Crystal record: CaAuC2 (Amm2)

This crystal was derived from CaNiC2 (Amm2) by replacing Ni by Au.

How was it computed?
r2SCAN: meta-GGA DFT (our DFT code), gave the structure
HSE06: hybrid DFT (our DFT code), relaxed for itself

Computing times, on virtual CPUs of a shared AMD EPYC server
Method | k-points | One run
r2SCAN (our DFT code) | 11×11×11 | 62 s on 1 CPU
r2SCAN (VASP) | 11×11×11 | not given
r2SCAN+rVV10 (our DFT code) | 11×11×11 | 32 s on 1 CPU
HSE03 (our DFT code) | 9×9×9 | 38 s on 4 CPUs
HSE06 (our DFT code) | 9×9×9 | 39 s on 4 CPUs
One run is the wall time to compute the 4-atom cell from scratch, at fixed geometry with those k-points, plus any analysis of its bands, orbitals and charges, which differs between methods.

The formation energy's elemental references include diamond-cubic C. The plasma energy is the unscreened one, from the bands' slopes on the Fermi surface, which was sampled on a fine grid of its own, and not on the k-mesh. It is not the plasmon's energy, which is shifted by transitions between bands. Among metals that have been measured, Drude fits to optical data mostly come within 10% of such values for simple and noble metals. They are up to about 40% lower for transition metals and their compounds, and lower still for strongly correlated ones. The mean over directions is a root mean square. Spin-orbit coupling can matter with Au: in tests on metals with 5d elements, it lowered the plasma energy by 5% typically and 17% at most. The product ρλ of resistivity and mean free path follows from the Fermi surface alone, which was sampled on a fine grid of its own, and not on the k-mesh. It assumes one mean free path λ for all electrons, and gives neither ρ nor λ by itself. The smaller it is, the less resistivity a thin film's or wire's surfaces add. As a guide to real films it is rough: among metals that have been measured, fits to resistivity against thickness match it for some, and are larger for most, at times tenfold. The mean over directions is a harmonic one. Spin-orbit coupling can matter with Au: in tests on W and Pt, it raised ρλ by 10 to 25%. HSE06 tends to make a metal's bands too wide and its moments too large, so a GGA is often nearer to measurement.

Where are the atoms?
data_CaAuC2
_symmetry_space_group_name_H-M 'Amm2'
_symmetry_Int_Tables_number 38
_cell_length_a 3.751
_cell_length_b 4.804
_cell_length_c 6.646
_cell_angle_alpha 90
_cell_angle_beta 90
_cell_angle_gamma 90
loop_
_atom_site_label
_atom_site_fract_x
_atom_site_fract_y
_atom_site_fract_z
C1 0.5 0.1376 0.3043
Ca1 0 0 0.0083
Au1 0.5 0 0.6239

What is known of its stability?
At 0 K, PBEsol in our DFT code finds an imaginary vibration in a supercell of 256 atoms, which may only come from too few k-points. In r2SCAN it is unstable against its elements.

What does the calculation predict?
Method | Formation energy (eV/atom) | Volume per atom (Å³) | Drude plasma energy (mean over directions), in eV | Resistivity times mean free path, ρλ (mean over directions), in 10⁻¹⁶ Ω m²
r2SCAN | 0.132 | 14.97 | 3.73 | 20.3
HSE06 | 0.273 | 15.26 | n/a | n/a

It has no band gap in r2SCAN. It has none in HSE03 or HSE06 either. The machine-learned potential MACE-MPA-0 has no result, as it relaxes the crystal to another structure.